Relaxed structures: BaLuCuS2Te

In BaLuCuS2Te, every Cu atom was replaced by Li, Ag or Au. Each began in the structure of BaLuCuS2Te, and the atoms and the lattice relaxed within its symmetry.

BaLuCuS2Te (Cmcm), unstable to distortion according to a learned potential, relaxed in r2SCAN (VASP):
{"group": "Cmcm", "cell": {"a": 4.063, "b": 14.489, "c": 10.864}, "sites": [["Ba", "4c", 0, 0.2179, 0.75], ["Cu", "4c", 0, 0.4768, 0.25], ["Lu", "4a", 0, 0, 0], ["S", "8f", 0, 0.3867, 0.0731], ["Te", "4c", 0, 0.0903, 0.25]]}

BaLuLiS2Te (Cmcm), unstable to distortion according to a learned potential, relaxed in PBEsol (VASP):
{"group": "Cmcm", "cell": {"a": 4.06, "b": 14.29, "c": 10.826}, "sites": [["Ba", "4c", 0, 0.2172, 0.75], ["Li", "4c", 0, 0.4811, 0.25], ["Lu", "4a", 0, 0, 0], ["S", "8f", 0, 0.3864, 0.0718], ["Te", "4c", 0, 0.0942, 0.25]]}

BaLuAgS2Te (Cmcm), unstable to distortion according to a learned potential, relaxed in PBEsol (VASP):
{"group": "Cmcm", "cell": {"a": 4.074, "b": 14.599, "c": 10.789}, "sites": [["Ag", "4c", 0, 0.48, 0.25], ["Ba", "4c", 0, 0.213, 0.75], ["Lu", "4a", 0, 0, 0], ["S", "8f", 0, 0.3832, 0.0612], ["Te", "4c", 0, 0.1025, 0.25]]}

BaLuAuS2Te (Cmcm), unstable to distortion according to a learned potential, relaxed in PBEsol (VASP):
{"group": "Cmcm", "cell": {"a": 4.05, "b": 14.657, "c": 10.735}, "sites": [["Au", "4c", 0, 0.4757, 0.25], ["Ba", "4c", 0, 0.2121, 0.75], ["Lu", "4a", 0, 0, 0], ["S", "8f", 0, 0.3822, 0.0591], ["Te", "4c", 0, 0.1014, 0.25]]}
